HfNi2P2 (I4/mmm)

HfNi2P2 was modelled from ZrNi2P2 (I4/mmm) by replacing Zr by Hf.

We optimised the atoms and lattice with plane-wave r2SCAN in our DFT code, keeping the symmetry. We then ran RPA@r2SCAN (VASP) on the result. For comparison we relaxed it with the hybrid HSE06 (our DFT code) and PBEsol (our DFT code).

Computing times, on virtual CPUs of a shared AMD EPYC server
Method | k-points | One run
r2SCAN (our DFT code) | 11×11×11 | 47 s on 1 CPU
r2SCAN (VASP) | 11×11×11 | not given
PBEsol (our DFT code) | 11×11×11 | 30 s on 1 CPU
SCAN (VASP) | 11×11×11 | not given
HSEsol (our DFT code) | 9×9×9 | 28 s on 6 CPUs
HSE06 (our DFT code) | 9×9×9 | 30 s on 6 CPUs
RPA@r2SCAN (VASP) | n/a | not given
PBEsol+DMFT (w2dynamics) | 14×14×14 | not given
One run is the wall time to compute the 5-atom cell from scratch, at fixed geometry with those k-points, plus any analysis of its bands, orbitals and charges, which differs between methods. The RPA's time for a cell covers about twenty starts of its program, on the primitive cell and several k-meshes, which count as one run. DMFT's k-points and times are for primitive cells, which can have fewer atoms, and one run covers its bands and all the iterations of its loop.

The properties listed below are for a state with no moment on Ni. The formation energy's elemental references include orthorhombic P. The RPA's numerical error is about 5 meV per atom in a crystal with a clear gap and 15 in one without, or at times three times that, so it doesn't resolve smaller differences. Its formation energies count from magnetic elements whose own energies can be 0.1 to 0.2 eV per atom off. HSE06 tends to make a metal's bands too wide and its moments too large, so a GGA is often nearer to measurement. The density of states is a broadened average over interpolated bands, and can be 20% or more from the value at the Fermi level itself.

The crystal is tetragonal (I4/mmm). Its primitive cell in POSCAR format:
HfNi2P2
1.0
0 0 -3.6735
0 -3.6735 0
-4.7041 1.8367 1.8367
P Ni Hf
2 2 1
Direct
0.6175 0.6175 0.2349
0.3825 0.3825 0.7651
0.75 0.25 0.5
0.25 0.75 0.5
0 0 0

Formation energy (eV/atom): r2SCAN gives −0.804, HSE06 gives −0.874, PBEsol gives −0.870, RPA@r2SCAN gives −0.683
Volume per atom (Å³): r2SCAN gives 12.70, HSE06 gives 12.64, PBEsol gives 12.55
Bulk modulus (GPa): HSE06 gives 204, PBEsol gives 199
Density of states at E_F (states/eV per atom): r2SCAN gives 0.31, HSE06 gives 0.17, PBEsol gives 0.35
Shear modulus (GPa): HSE06 gives 74, PBEsol gives 46
Debye temperature from elasticity (K): HSE06 gives 402, PBEsol gives 320

It has no band gap in r2SCAN, and the states at the Fermi level are mainly Hf d and Ni d. It has none in HSEsol or HSE06 either. Dynamical mean-field theory (PBEsol+DMFT in w2dynamics; U = 8.5 eV and J = 0.93 eV on Ni d; a static U of 2 eV on P p) describes the paramagnet at 600 K. Such results depend on U and J, and some true Mott insulators stay metals. The paramagnet is a Fermi liquid. It has a mass enhancement of 1.1 and no large unscreened d moment.

At 0 K, r2SCAN finds no imaginary vibration at the zone centre.